Computed properties of WTa2Ge2Si4 (C2)

WTa2Ge2Si4 was derived from TiTa2Ge2Si4 (C2; itself made from TaSi2 by substitution) by replacing Ti by W.

The geometry is from PBE (GPAW, 550 eV cutoff) under symmetry constraints. Values from the machine-learned potential MACE-MPA-0 follow a separate relaxation.

Computing times, on virtual CPUs of a shared server
Method | k-points | One run
PBE (GPAW) | 7×7×5 | 3.5 min on 2 CPUs
r2SCAN (VASP) | 7×7×5 | not given
MACE-MPA-0 | n/a | under 1 s on 1 CPU
One run is the wall time to compute the 9-atom cell from scratch, at fixed geometry with those k-points, plus any analysis of its bands, orbitals and charges, which differs between methods.

The density of states is a broadened average over interpolated bands, and can be 20% or more from the value at the Fermi level itself.

The crystal is monoclinic (C2). Its primitive cell in JSON:
{"lattice_angstrom": [[2.4042, -4.2089, 0.0027], [2.4042, 4.2089, 0.0027], [0.0074, 0.0, 6.6378]], "species": ["Si", "Si", "Si", "Si", "W", "Ge", "Ge", "Ta", "Ta"], "fractional": [[0.8412, 0.6761, 0.674], [0.1604, 0.8396, 0.0], [0.8377, 0.1623, 0.0], [0.3239, 0.1588, 0.326], [0.5019, 0.4981, 0.0], [0.6759, 0.8368, 0.3334], [0.1632, 0.3241, 0.6666], [0.9978, 0.5021, 0.3311], [0.4979, 0.0022, 0.6689]]}

Method | Formation energy (eV/atom) | Volume per atom (Å³) | Bulk modulus (GPa) | Density of states at E_F (states/eV per atom)
PBE | −0.279 | 14.93 | n/a | 0.31
MACE-MPA-0 | −0.299 | 14.56 | 236 | n/a

It has no band gap in PBE, and the states at the Fermi level are mainly Ta d and W d.

At 0 K, MACE-MPA-0 finds no imaginary vibration in a supercell of 72 atoms.